Relaxed structures: Sr4AsBiO

In Sr4AsBiO, a fraction x of the Sr atoms was replaced by Ba. Every composition used one cell of 7 atoms with 4 of these sites, and the atoms and the lattice relaxed.

Sr4AsBiO (I4mm), relaxed in HSE06 (our DFT code):
{"group": "I4mm", "cell": {"a": 4.903, "c": 17.4}, "sites": [["As", "2a", 0, 0, 0.4675], ["Bi", "2a", 0, 0, 0.1955], ["O", "2a", 0, 0, 0.8576], ["Sr", "2a", 0, 0, 0.6465], ["Sr", "2a", 0, 0, 0.9988], ["Sr", "4b", 0, 0.5, 0.341]]}

Sr4AsBiO (I4mm), relaxed in vdW-DF3-opt2 (Quantum ESPRESSO):
{"group": "I4mm", "cell": {"a": 4.885, "c": 17.239}, "sites": [["As", "2a", 0, 0, 0.4678], ["Bi", "2a", 0, 0, 0.1955], ["O", "2a", 0, 0, 0.8563], ["Sr", "2a", 0, 0, 0.648], ["Sr", "2a", 0, 0, 0.9994], ["Sr", "4b", 0, 0.5, 0.3404]]}

Sr4AsBiO (I4mm), relaxed in HISS (our DFT code):
{"group": "I4mm", "cell": {"a": 4.895, "c": 17.351}, "sites": [["As", "2a", 0, 0, 0.4675], ["Bi", "2a", 0, 0, 0.1956], ["O", "2a", 0, 0, 0.8571], ["Sr", "2a", 0, 0, 0.6469], ["Sr", "2a", 0, 0, 0.9987], ["Sr", "4b", 0, 0.5, 0.341]]}

BaSr3AsBiO (I4mm), relaxed in PBEsol (our DFT code):
{"group": "I4mm", "cell": {"a": 4.906, "c": 17.483}, "sites": [["As", "2a", 0, 0, 0.4674], ["Ba", "2a", 0, 0, 0.0004], ["Bi", "2a", 0, 0, 0.1992], ["O", "2a", 0, 0, 0.8489], ["Sr", "2a", 0, 0, 0.6526], ["Sr", "4b", 0, 0.5, 0.3397]]}

BaSr3AsBiO (I4mm), relaxed in r2SCAN (our DFT code):
{"group": "I4mm", "cell": {"a": 4.96, "c": 17.649}, "sites": [["As", "2a", 0, 0, 0.4676], ["Ba", "2a", 0, 0, 0.0006], ["Bi", "2a", 0, 0, 0.1994], ["O", "2a", 0, 0, 0.8474], ["Sr", "2a", 0, 0, 0.6536], ["Sr", "4b", 0, 0.5, 0.3396]]}

BaSr3AsBiO (I4mm), relaxed in r2SCAN+D3(BJ)-ATM (our DFT code):
{"group": "I4mm", "cell": {"a": 4.94, "c": 17.522}, "sites": [["As", "2a", 0, 0, 0.468], ["Ba", "2a", 0, 0, 0.001], ["Bi", "2a", 0, 0, 0.1994], ["O", "2a", 0, 0, 0.8457], ["Sr", "2a", 0, 0, 0.6549], ["Sr", "4b", 0, 0.5, 0.3395]]}

BaSr3AsBiO (I4mm), relaxed in HISS (our DFT code):
{"group": "I4mm", "cell": {"a": 4.941, "c": 17.628}, "sites": [["As", "2a", 0, 0, 0.4676], ["Ba", "2a", 0, 0, 0.0004], ["Bi", "2a", 0, 0, 0.1993], ["O", "2a", 0, 0, 0.8478], ["Sr", "2a", 0, 0, 0.6534], ["Sr", "4b", 0, 0.5, 0.3397]]}

Ba2Sr2AsBiO (Imm2), relaxed in PBEsol (our DFT code):
{"group": "Imm2", "cell": {"a": 4.994, "b": 5.02, "c": 17.723}, "sites": [["As", "2b", 0, 0.5, 0.4643], ["Ba", "2a", 0, 0, 0.8371], ["Ba", "2b", 0, 0.5, 0.6437], ["Bi", "2b", 0, 0.5, 0.1939], ["O", "2b", 0, 0.5, 0.8642], ["Sr", "2a", 0, 0, 0.3457], ["Sr", "2b", 0, 0.5, 0.9989]]}

Ba2Sr2AsBiO (Imm2), relaxed in r2SCAN (our DFT code):
{"group": "Imm2", "cell": {"a": 5.057, "b": 5.085, "c": 17.92}, "sites": [["As", "2b", 0, 0.5, 0.4645], ["Ba", "2a", 0, 0, 0.8372], ["Ba", "2b", 0, 0.5, 0.644], ["Bi", "2b", 0, 0.5, 0.1939], ["O", "2b", 0, 0.5, 0.8637], ["Sr", "2a", 0, 0, 0.346], ["Sr", "2b", 0, 0.5, 0.9985]]}

Ba2Sr2AsBiO (Imm2), relaxed in vdW-DF3-opt2 (Quantum ESPRESSO):
{"group": "Imm2", "cell": {"a": 5.022, "b": 5.073, "c": 17.778}, "sites": [["As", "2a", 0, 0, 0.4647], ["Ba", "2a", 0, 0, 0.6447], ["Ba", "2b", 0, 0.5, 0.8365], ["Bi", "2a", 0, 0, 0.1937], ["O", "2a", 0, 0, 0.8635], ["Sr", "2a", 0, 0, 0.9991], ["Sr", "2b", 0, 0.5, 0.3457]]}

Ba2Sr2AsBiO (Imm2), relaxed in r2SCAN+D3(BJ)-ATM (our DFT code):
{"group": "Imm2", "cell": {"a": 5.034, "b": 5.063, "c": 17.823}, "sites": [["As", "2b", 0, 0.5, 0.4647], ["Ba", "2a", 0, 0, 0.837], ["Ba", "2b", 0, 0.5, 0.6444], ["Bi", "2b", 0, 0.5, 0.1937], ["O", "2b", 0, 0.5, 0.8634], ["Sr", "2a", 0, 0, 0.3458], ["Sr", "2b", 0, 0.5, 0.9988]]}

Ba2Sr2AsBiO (Imm2), relaxed in HISS (our DFT code):
{"group": "Imm2", "cell": {"a": 5.036, "b": 5.074, "c": 17.885}, "sites": [["As", "2a", 0, 0, 0.4646], ["Ba", "2a", 0, 0, 0.644], ["Ba", "2b", 0, 0.5, 0.8377], ["Bi", "2a", 0, 0, 0.194], ["O", "2a", 0, 0, 0.8636], ["Sr", "2a", 0, 0, 0.9981], ["Sr", "2b", 0, 0.5, 0.3459]]}

Ba3SrAsBiO (Imm2), relaxed in PBEsol (our DFT code):
{"group": "Imm2", "cell": {"a": 5.016, "b": 5.067, "c": 18.064}, "sites": [["As", "2a", 0, 0, 0.5351], ["Ba", "2a", 0, 0, 0.0005], ["Ba", "2a", 0, 0, 0.3533], ["Ba", "2b", 0, 0.5, 0.1626], ["Bi", "2a", 0, 0, 0.8021], ["O", "2a", 0, 0, 0.1417], ["Sr", "2b", 0, 0.5, 0.6567]]}

Ba3SrAsBiO (Imm2), relaxed in r2SCAN (our DFT code):
{"group": "Imm2", "cell": {"a": 5.081, "b": 5.137, "c": 18.269}, "sites": [["As", "2b", 0, 0.5, 0.5348], ["Ba", "2a", 0, 0, 0.1623], ["Ba", "2b", 0, 0.5, 0.0008], ["Ba", "2b", 0, 0.5, 0.3527], ["Bi", "2b", 0, 0.5, 0.802], ["O", "2b", 0, 0.5, 0.1428], ["Sr", "2a", 0, 0, 0.6568]]}

Ba3SrAsBiO (Imm2), relaxed in r2SCAN+D3(BJ)-ATM (our DFT code):
{"group": "Imm2", "cell": {"a": 5.058, "b": 5.116, "c": 18.165}, "sites": [["As", "2a", 0, 0, 0.5345], ["Ba", "2a", 0, 0, 0.0004], ["Ba", "2a", 0, 0, 0.3523], ["Ba", "2b", 0, 0.5, 0.1624], ["Bi", "2a", 0, 0, 0.8021], ["O", "2a", 0, 0, 0.1434], ["Sr", "2b", 0, 0.5, 0.657]]}

Ba3SrAsBiO (Imm2), relaxed in HISS (our DFT code):
{"group": "Imm2", "cell": {"a": 5.057, "b": 5.122, "c": 18.233}, "sites": [["As", "2a", 0, 0, 0.5347], ["Ba", "2a", 0, 0, 0.0011], ["Ba", "2a", 0, 0, 0.3527], ["Ba", "2b", 0, 0.5, 0.162], ["Bi", "2a", 0, 0, 0.802], ["O", "2a", 0, 0, 0.1428], ["Sr", "2b", 0, 0.5, 0.6569]]}

Ba4AsBiO (I4mm), relaxed in HSE06 (our DFT code):
{"group": "I4mm", "cell": {"a": 5.189, "c": 18.498}, "sites": [["As", "2a", 0, 0, 0.4661], ["Ba", "2a", 0, 0, 0], ["Ba", "2a", 0, 0, 0.6429], ["Ba", "4b", 0, 0.5, 0.3404], ["Bi", "2a", 0, 0, 0.196], ["O", "2a", 0, 0, 0.8622]]}

Ba4AsBiO (I4mm), relaxed in r2SCAN+D3(BJ)-ATM (our DFT code):
{"group": "I4mm", "cell": {"a": 5.177, "c": 18.413}, "sites": [["As", "2a", 0, 0, 0.4665], ["Ba", "2a", 0, 0, 0.0007], ["Ba", "2a", 0, 0, 0.6436], ["Ba", "4b", 0, 0.5, 0.34], ["Bi", "2a", 0, 0, 0.1957], ["O", "2a", 0, 0, 0.8614]]}

Ba4AsBiO (I4mm), relaxed in HISS (our DFT code):
{"group": "I4mm", "cell": {"a": 5.181, "c": 18.467}, "sites": [["As", "2a", 0, 0, 0.4663], ["Ba", "2a", 0, 0, 0], ["Ba", "2a", 0, 0, 0.6432], ["Ba", "4b", 0, 0.5, 0.3403], ["Bi", "2a", 0, 0, 0.196], ["O", "2a", 0, 0, 0.8617]]}
